Relaxed structures: Hf6VSb2

Shear strain was applied to Hf6VSb2 between [1-100] and [0001]. The strain is the decrease of the right angle between them, in hundredths of a radian. Indices refer to the conventional cell of the ordered crystal (P-62m). Only the atoms relaxed in the strained cells.

Hf6VSb2 (P-62m), relaxed in r2SCAN (VASP):
{"group": "P-62m", "cell": {"a": 7.67, "c": 3.713}, "sites": [["Hf", "3f", 0, 0.6068, 0], ["Hf", "3g", 0, 0.2422, 0.5], ["Sb", "2d", "1/3", "2/3", 0.5], ["V", "1a", 0, 0, 0]]}

Hf6VSb2 (P-62m), +1.8% shear strain between [1-100] and [0001], relaxed in r2SCAN (VASP):
{"group": "C2", "cell": {"a": 13.283, "b": 7.669, "c": 3.714, "beta": 91.03}, "sites": [["Hf", "2a", 0, 0.6069, 0], ["Hf", "2b", 0, 0.2422, 0.5], ["Hf", "4c", 0.1211, 0.8789, 0.5024], ["Hf", "4c", 0.1966, 0.1966, 0.9998], ["Sb", "4c", 0.1667, 0.5, 0.5], ["V", "2a", 0, 0, 0]]}

Hf6VSb2 (P-62m), +1.8% shear strain between [1-100] and [0001], relaxed in PBEsol (VASP):
{"group": "C2", "cell": {"a": 13.226, "b": 7.635, "c": 3.654, "beta": 91.03}, "sites": [["Hf", "2a", 0, 0.6075, 0], ["Hf", "2b", 0, 0.2436, 0.5], ["Hf", "4c", 0.1218, 0.8782, 0.5025], ["Hf", "4c", 0.1963, 0.1963, 0.9995], ["Sb", "4c", 0.1667, 0.5, 0.5], ["V", "2a", 0, 0, 0]]}

Hf6VSb2 (P-62m), +3.6% shear strain between [1-100] and [0001], relaxed in r2SCAN (VASP):
{"group": "C2", "cell": {"a": 13.285, "b": 7.669, "c": 3.714, "beta": 92.06}, "sites": [["Hf", "2a", 0, 0.6072, 0], ["Hf", "2b", 0, 0.2423, 0.5], ["Hf", "4c", 0.1211, 0.8788, 0.5049], ["Hf", "4c", 0.1966, 0.1967, 0.9996], ["Sb", "4c", 0.1668, 0.4998, 0.5], ["V", "2a", 0, 0, 0]]}

Hf6VSb2 (P-62m), +3.6% shear strain between [1-100] and [0001], relaxed in PBEsol (VASP):
{"group": "C2", "cell": {"a": 13.227, "b": 7.635, "c": 3.655, "beta": 92.06}, "sites": [["Hf", "2a", 0, 0.6078, 0], ["Hf", "2b", 0, 0.2437, 0.5], ["Hf", "4c", 0.1218, 0.8781, 0.505], ["Hf", "4c", 0.1962, 0.1963, 0.9989], ["Sb", "4c", 0.1668, 0.4998, 0.5], ["V", "2a", 0, 0.0001, 0]]}

Hf6VSb2 (P-62m), +5.4% shear strain between [1-100] and [0001], relaxed in r2SCAN (VASP):
{"group": "C2", "cell": {"a": 13.288, "b": 7.669, "c": 3.715, "beta": 93.09}, "sites": [["Hf", "2a", 0, 0.6076, 0], ["Hf", "2b", 0, 0.2424, 0.5], ["Hf", "4c", 0.1211, 0.8787, 0.5073], ["Hf", "4c", 0.1965, 0.1967, 0.9993], ["Sb", "4c", 0.1669, 0.4996, 0.4999], ["V", "2a", 0, 0, 0]]}

Hf6VSb2 (P-62m), +5.4% shear strain between [1-100] and [0001], relaxed in PBEsol (VASP):
{"group": "C2", "cell": {"a": 13.23, "b": 7.635, "c": 3.655, "beta": 93.09}, "sites": [["Hf", "2a", 0, 0.6082, 0], ["Hf", "2b", 0, 0.2439, 0.5], ["Hf", "4c", 0.1217, 0.8778, 0.5076], ["Hf", "4c", 0.1961, 0.1964, 0.9983], ["Sb", "4c", 0.1669, 0.4996, 0.4999], ["V", "2a", 0, 0.0003, 0]]}
